Relaxed structures: Rb2TeCl4Br2

A uniaxial stress strained Rb2TeCl4Br2 along [110]. Positive strain is tensile. Indices refer to the conventional cell of the ordered crystal (I4/mmm). On the cubic axes of the simpler crystal in which Cl and Br aren't told apart, [110] is of the type <100>. The atoms and the rest of the lattice relaxed, so that the only stress is the imposed one.

Rb2TeCl4Br2 (I4/mmm), unstable to distortion according to a learned potential, relaxed in PBEsol (GPAW):
{"group": "I4/mmm", "cell": {"a": 7.311, "c": 10.379}, "sites": [["Br", "4e", 0, 0, 0.2596], ["Cl", "8h", 0.2452, 0.2452, 0], ["Rb", "4d", 0, 0.5, 0.25], ["Te", "2a", 0, 0, 0]]}

Rb2TeCl4Br2 (I4/mmm), -1.6% uniaxial strain along [110], relaxed in HSE06 (VASP):
{"group": "Fmmm", "cell": {"a": 10.455, "b": 10.682, "c": 10.731}, "sites": [["Br", "8i", 0, 0, 0.2514], ["Cl", "8g", 0.2419, 0, 0], ["Cl", "8h", 0, 0.2373, 0], ["Rb", "8f", 0.25, 0.25, 0.25], ["Te", "4a", 0, 0, 0]]}

Rb2TeCl4Br2 (I4/mmm), -1.6% uniaxial strain along [110], relaxed in PBEsol (GPAW):
{"group": "Fmmm", "cell": {"a": 10.173, "b": 10.386, "c": 10.444}, "sites": [["Br", "8i", 0, 0, 0.2581], ["Cl", "8g", 0.2487, 0, 0], ["Cl", "8h", 0, 0.2443, 0], ["Rb", "8f", 0.25, 0.25, 0.25], ["Te", "4a", 0, 0, 0]]}

Rb2TeCl4Br2 (I4/mmm), -1.6% uniaxial strain along [110], relaxed in r2SCAN (VASP):
{"group": "Fmmm", "cell": {"a": 10.3, "b": 10.515, "c": 10.608}, "sites": [["Br", "8i", 0, 0, 0.2556], ["Cl", "8g", 0.2468, 0, 0], ["Cl", "8h", 0, 0.2425, 0], ["Rb", "8f", 0.25, 0.25, 0.25], ["Te", "4a", 0, 0, 0]]}

Rb2TeCl4Br2 (I4/mmm), -0.8% uniaxial strain along [110], relaxed in HSE06 (VASP):
{"group": "Fmmm", "cell": {"a": 10.54, "b": 10.656, "c": 10.707}, "sites": [["Br", "8i", 0, 0, 0.252], ["Cl", "8g", 0.2401, 0, 0], ["Cl", "8h", 0, 0.2378, 0], ["Rb", "8f", 0.25, 0.25, 0.25], ["Te", "4a", 0, 0, 0]]}

Rb2TeCl4Br2 (I4/mmm), -0.8% uniaxial strain along [110], relaxed in PBEsol (GPAW):
{"group": "Fmmm", "cell": {"a": 10.256, "b": 10.361, "c": 10.411}, "sites": [["Br", "8i", 0, 0, 0.2589], ["Cl", "8g", 0.2469, 0, 0], ["Cl", "8h", 0, 0.2447, 0], ["Rb", "8f", 0.25, 0.25, 0.25], ["Te", "4a", 0, 0, 0]]}

Rb2TeCl4Br2 (I4/mmm), -0.8% uniaxial strain along [110], relaxed in r2SCAN (VASP):
{"group": "Fmmm", "cell": {"a": 10.384, "b": 10.488, "c": 10.574}, "sites": [["Br", "8i", 0, 0, 0.2564], ["Cl", "8g", 0.2451, 0, 0], ["Cl", "8h", 0, 0.243, 0], ["Rb", "8f", 0.25, 0.25, 0.25], ["Te", "4a", 0, 0, 0]]}

Rb2TeCl4Br2 (I4/mmm), +0.8% uniaxial strain along [110], relaxed in HSE06 (VASP):
{"group": "Fmmm", "cell": {"a": 10.607, "b": 10.651, "c": 10.71}, "sites": [["Br", "8h", 0, 0.2468, 0.5], ["Cl", "8g", 0.2387, 0, 0], ["Cl", "8i", 0, 0, 0.2367], ["Rb", "8f", 0.25, 0.25, 0.25], ["Te", "4a", 0, 0, 0]]}

Rb2TeCl4Br2 (I4/mmm), +0.8% uniaxial strain along [110], relaxed in PBEsol (GPAW):
{"group": "Fmmm", "cell": {"a": 10.321, "b": 10.35, "c": 10.422}, "sites": [["Br", "8h", 0, 0.2397, 0.5], ["Cl", "8g", 0.2455, 0, 0], ["Cl", "8i", 0, 0, 0.2435], ["Rb", "8f", 0.25, 0.25, 0.25], ["Te", "4a", 0, 0, 0]]}

Rb2TeCl4Br2 (I4/mmm), +0.8% uniaxial strain along [110], relaxed in r2SCAN (VASP):
{"group": "Fmmm", "cell": {"a": 10.447, "b": 10.514, "c": 10.551}, "sites": [["Br", "8h", 0, 0.2423, 0.5], ["Cl", "8g", 0.2438, 0, 0], ["Cl", "8i", 0, 0, 0.2417], ["Rb", "8f", 0.25, 0.25, 0.25], ["Te", "4a", 0, 0, 0]]}

Rb2TeCl4Br2 (I4/mmm), +1.6% uniaxial strain along [110], relaxed in HSE06 (VASP):
{"group": "Fmmm", "cell": {"a": 10.586, "b": 10.625, "c": 10.795}, "sites": [["Br", "8h", 0, 0.2462, 0.5], ["Cl", "8g", 0.2392, 0, 0], ["Cl", "8i", 0, 0, 0.2351], ["Rb", "8f", 0.25, 0.25, 0.25], ["Te", "4a", 0, 0, 0]]}

Rb2TeCl4Br2 (I4/mmm), +1.6% uniaxial strain along [110], relaxed in PBEsol (GPAW):
{"group": "Fmmm", "cell": {"a": 10.302, "b": 10.321, "c": 10.504}, "sites": [["Br", "8h", 0, 0.2391, 0.5], ["Cl", "8g", 0.2459, 0, 0], ["Cl", "8i", 0, 0, 0.2418], ["Rb", "8f", 0.25, 0.25, 0.25], ["Te", "4a", 0, 0, 0]]}

Rb2TeCl4Br2 (I4/mmm), +1.6% uniaxial strain along [110], relaxed in r2SCAN (VASP):
{"group": "Fmmm", "cell": {"a": 10.429, "b": 10.486, "c": 10.635}, "sites": [["Br", "8h", 0, 0.2416, 0.5], ["Cl", "8g", 0.2441, 0, 0], ["Cl", "8i", 0, 0, 0.2401], ["Rb", "8f", 0.25, 0.25, 0.25], ["Te", "4a", 0, 0, 0]]}

Rb2TeCl4Br2 (I4/mmm), +1.6% uniaxial strain along [110], other dimensions held, relaxed in HSE06 (VASP):
{"group": "Fmmm", "cell": {"a": 10.625, "b": 10.677, "c": 10.795}, "sites": [["Br", "8h", 0, 0.2473, 0.5], ["Cl", "8g", 0.2384, 0, 0], ["Cl", "8i", 0, 0, 0.2351], ["Rb", "8f", 0.25, 0.25, 0.25], ["Te", "4a", 0, 0, 0]]}

Rb2TeCl4Br2 (I4/mmm), +1.6% uniaxial strain along [110], other dimensions held, relaxed in PBEsol (GPAW):
{"group": "Fmmm", "cell": {"a": 10.339, "b": 10.379, "c": 10.504}, "sites": [["Br", "8h", 0, 0.2403, 0.5], ["Cl", "8g", 0.2451, 0, 0], ["Cl", "8i", 0, 0, 0.2418], ["Rb", "8f", 0.25, 0.25, 0.25], ["Te", "4a", 0, 0, 0]]}

Rb2TeCl4Br2 (I4/mmm), +1.6% uniaxial strain along [110], other dimensions held, relaxed in r2SCAN (VASP):
{"group": "Fmmm", "cell": {"a": 10.467, "b": 10.543, "c": 10.635}, "sites": [["Br", "8h", 0, 0.2428, 0.5], ["Cl", "8g", 0.2433, 0, 0], ["Cl", "8i", 0, 0, 0.2401], ["Rb", "8f", 0.25, 0.25, 0.25], ["Te", "4a", 0, 0, 0]]}
